Relaxed structures: K2TaNbO6

In K2TaNbO6, every K atom was replaced by Li or Na. Each began in the structure of K2TaNbO6, and the atoms and the lattice relaxed within its symmetry.

Li2TaNbO6 (P4/mmm), unstable to distortion according to a learned potential, relaxed in PBE (VASP):
{"group": "P4/mmm", "cell": {"a": 3.958, "c": 7.913}, "sites": [["Li", "2g", 0, 0, 0.2597], ["Nb", "1d", 0.5, 0.5, 0.5], ["O", "2e", 0, 0.5, 0.5], ["O", "2f", 0, 0.5, 0], ["O", "2h", 0.5, 0.5, 0.2512], ["Ta", "1c", 0.5, 0.5, 0]]}

Na2TaNbO6 (P4/mmm), unstable to distortion according to a learned potential, relaxed in PBE (VASP):
{"group": "P4/mmm", "cell": {"a": 3.977, "c": 7.954}, "sites": [["Na", "2g", 0, 0, 0.2526], ["Nb", "1d", 0.5, 0.5, 0.5], ["O", "2e", 0, 0.5, 0.5], ["O", "2f", 0, 0.5, 0], ["O", "2h", 0.5, 0.5, 0.2505], ["Ta", "1c", 0.5, 0.5, 0]]}
